Orthorhombic Y3Hf3CoHg2 from first principles

The starting structure is that of Hf6CoBi2 (P-62m), with Bi replaced by Hg and half of the Hf replaced by Y in one ordered arrangement.

Method
We optimised the atoms and lattice with plane-wave PBEsol, keeping the symmetry. We then ran r2SCAN on the result. For comparison we relaxed it with the machine-learned potential PET-OMat-S.

Computing times, on virtual CPUs of a shared Intel Xeon (Granite Rapids) server
Method | k-points | One run
PBEsol | 10×5×5 | 2.8 min on 2 CPUs
r2SCAN | 10×5×5 | 5.6 min on 1 CPU
PET-OMat-S | n/a | under 1 s on 1 CPU
One run is the wall time to compute the 9-atom cell from scratch, at fixed geometry with those k-points, plus any analysis of its bands, orbitals and charges, which differs between methods.

The density of states is a broadened average over interpolated bands, and can be 20% or more from the value at the Fermi level itself. The properties listed below are for a state with no moment on Co. The k-mesh alone can make changes of about 3% in the density of states, so its trend here is hardly resolved.

Structure
Orthorhombic, Amm2 (No. 38), with a = 3.473 Å, b = 14.236 Å, c = 8.246 Å
Co 2b (1/2, 0, 0.016)
Y 4e (1/2, 0.2888, 0.303), 2a (0, 0, 0.755)
Hf 2b (1/2, 0, 0.372), 4d (0, 0.1094, 0.123)
Hg 4d (0, 0.3418, 0.003)

Properties
Property | Method and value
Formation energy (eV/atom) | PBEsol gives −0.254, PET-OMat-S gives −0.217
Volume per atom (Å³) | PBEsol gives 22.65, PET-OMat-S gives 23.72
Bulk modulus (GPa) | PET-OMat-S gives 67
Density of states at E_F (states/eV per atom) | PBEsol gives 1.27, r2SCAN gives 1.15

It has no band gap in PBEsol.

Stability
At 0 K, PET-OMat-S finds no imaginary vibration in a supercell of 36 atoms.